Relaxed structures: Ca4IrO6

In Ca4IrO6, one Ir atom in 4 was replaced by Mo, Cd or Sn. All runs used one cell of 44 atoms, in which the atoms and the lattice relaxed.

Mo substituting for Ir in Ca4IrO6 (R-3c), 1 in 4, spin-polarized, relaxed in r2SCAN:
{"group": "R-3", "cell": {"a": 9.317, "c": 22.429}, "sites": [["Ca", "6c", 0, 0, 0.1292], ["Ca", "6c", 0, 0, 0.3753], ["Ca", "18f", 0.0021, 0.3665, 0.8735], ["Ca", "18f", 0.0135, 0.3662, 0.3761], ["Ir", "3b", 0, 0, 0.5], ["Ir", "6c", 0, 0, 0.2503], ["Mo", "3a", 0, 0, 0], ["O", "18f", 0.0245, 0.1924, 0.3031], ["O", "18f", 0.0264, 0.1922, 0.803], ["O", "18f", 0.0289, 0.8485, 0.0503], ["O", "18f", 0.0414, 0.8449, 0.553]]}

Mo substituting for Ir in Ca4IrO6 (R-3c), 1 in 4, spin-polarized, relaxed in PBEsol:
{"group": "R-3", "cell": {"a": 9.257, "c": 22.307}, "sites": [["Ca", "6c", 0, 0, 0.129], ["Ca", "6c", 0, 0, 0.3754], ["Ca", "18f", 0.0012, 0.3655, 0.8735], ["Ca", "18f", 0.0127, 0.3654, 0.3761], ["Ir", "3b", 0, 0, 0.5], ["Ir", "6c", 0, 0, 0.2503], ["Mo", "3a", 0, 0, 0], ["O", "18f", 0.0251, 0.1923, 0.303], ["O", "18f", 0.0268, 0.1923, 0.8029], ["O", "18f", 0.0277, 0.8465, 0.0506], ["O", "18f", 0.0406, 0.8439, 0.5531]]}

Mo substituting for Ir in Ca4IrO6 (R-3c), 1 in 4, spin-polarized, relaxed in r2SCAN+rVV10:
{"group": "R-3", "cell": {"a": 9.273, "c": 22.375}, "sites": [["Ca", "6c", 0, 0, 0.1291], ["Ca", "6c", 0, 0, 0.3753], ["Ca", "18f", 0.002, 0.3671, 0.8736], ["Ca", "18f", 0.0131, 0.3666, 0.3761], ["Ir", "3b", 0, 0, 0.5], ["Ir", "6c", 0, 0, 0.2503], ["Mo", "3a", 0, 0, 0], ["O", "18f", 0.0246, 0.1928, 0.3031], ["O", "18f", 0.0266, 0.1927, 0.8031], ["O", "18f", 0.0282, 0.8474, 0.0503], ["O", "18f", 0.041, 0.8441, 0.5531]]}

Cd substituting for Ir in Ca4IrO6 (R-3c), 1 in 4, spin-polarized, relaxed in r2SCAN:
{"group": "R-3", "cell": {"a": 9.482, "c": 22.242}, "sites": [["Ca", "6c", 0, 0, 0.1231], ["Ca", "6c", 0, 0, 0.3756], ["Ca", "18f", 0.0011, 0.3579, 0.3726], ["Ca", "18f", 0.0016, 0.3576, 0.8739], ["Cd", "3a", 0, 0, 0], ["Ir", "3b", 0, 0, 0.5], ["Ir", "6c", 0, 0, 0.2502], ["O", "18f", 0.0178, 0.181, 0.4495], ["O", "18f", 0.0332, 0.1877, 0.3017], ["O", "18f", 0.0414, 0.1905, 0.8004], ["O", "18f", 0.062, 0.8415, 0.0589]]}

Cd substituting for Ir in Ca4IrO6 (R-3c), 1 in 4, spin-polarized, relaxed in PBEsol:
{"group": "R-3", "cell": {"a": 9.411, "c": 22.172}, "sites": [["Ca", "6c", 0, 0, 0.1231], ["Ca", "6c", 0, 0, 0.3753], ["Ca", "18f", 0.001, 0.358, 0.3726], ["Ca", "18f", 0.0021, 0.3583, 0.874], ["Cd", "3a", 0, 0, 0], ["Ir", "3b", 0, 0, 0.5], ["Ir", "6c", 0, 0, 0.2502], ["O", "18f", 0.0167, 0.1808, 0.4491], ["O", "18f", 0.0326, 0.1882, 0.3018], ["O", "18f", 0.0403, 0.1907, 0.8008], ["O", "18f", 0.0616, 0.8407, 0.059]]}

Cd substituting for Ir in Ca4IrO6 (R-3c), 1 in 4, spin-polarized, relaxed in r2SCAN+rVV10:
{"group": "R-3", "cell": {"a": 9.424, "c": 22.203}, "sites": [["Ca", "6c", 0, 0, 0.1231], ["Ca", "6c", 0, 0, 0.3754], ["Ca", "18f", 0.0002, 0.3592, 0.3728], ["Ca", "18f", 0.0013, 0.359, 0.874], ["Cd", "3a", 0, 0, 0], ["Ir", "3b", 0, 0, 0.5], ["Ir", "6c", 0, 0, 0.2502], ["O", "18f", 0.0131, 0.1796, 0.4493], ["O", "18f", 0.0332, 0.1885, 0.3017], ["O", "18f", 0.0403, 0.1909, 0.8005], ["O", "18f", 0.0595, 0.8396, 0.0587]]}

Sn substituting for Ir in Ca4IrO6 (R-3c), 1 in 4, spin-polarized, relaxed in r2SCAN:
{"group": "R-3", "cell": {"a": 9.367, "c": 22.371}, "sites": [["Ca", "6c", 0, 0, 0.1277], ["Ca", "6c", 0, 0, 0.3752], ["Ca", "18f", 0.0013, 0.6415, 0.1246], ["Ca", "18f", 0.0049, 0.3614, 0.3754], ["Ir", "3b", 0, 0, 0.5], ["Ir", "6c", 0, 0, 0.2505], ["O", "18f", 0.0238, 0.8366, 0.5516], ["O", "18f", 0.0312, 0.1911, 0.3025], ["O", "18f", 0.034, 0.1925, 0.8013], ["O", "18f", 0.0395, 0.8438, 0.0538], ["Sn", "3a", 0, 0, 0]]}

Sn substituting for Ir in Ca4IrO6 (R-3c), 1 in 4, spin-polarized, relaxed in PBEsol:
{"group": "R-3", "cell": {"a": 9.315, "c": 22.269}, "sites": [["Ca", "6c", 0, 0, 0.1277], ["Ca", "6c", 0, 0, 0.3751], ["Ca", "18f", 0.0018, 0.6417, 0.1247], ["Ca", "18f", 0.0055, 0.3611, 0.3754], ["Ir", "3b", 0, 0, 0.5], ["Ir", "6c", 0, 0, 0.2505], ["O", "18f", 0.0215, 0.835, 0.5517], ["O", "18f", 0.031, 0.1914, 0.3024], ["O", "18f", 0.0345, 0.1929, 0.8014], ["O", "18f", 0.0411, 0.8435, 0.0542], ["Sn", "3a", 0, 0, 0]]}

Sn substituting for Ir in Ca4IrO6 (R-3c), 1 in 4, spin-polarized, relaxed in r2SCAN+rVV10:
{"group": "R-3", "cell": {"a": 9.323, "c": 22.328}, "sites": [["Ca", "6c", 0, 0, 0.1276], ["Ca", "6c", 0, 0, 0.3752], ["Ca", "18f", 0.0011, 0.6402, 0.1246], ["Ca", "18f", 0.0048, 0.3623, 0.3753], ["Ir", "3b", 0, 0, 0.5], ["Ir", "6c", 0, 0, 0.2505], ["O", "18f", 0.0243, 0.8364, 0.5516], ["O", "18f", 0.0308, 0.1914, 0.3026], ["O", "18f", 0.0333, 0.1928, 0.8014], ["O", "18f", 0.0384, 0.8426, 0.0539], ["Sn", "3a", 0, 0, 0]]}
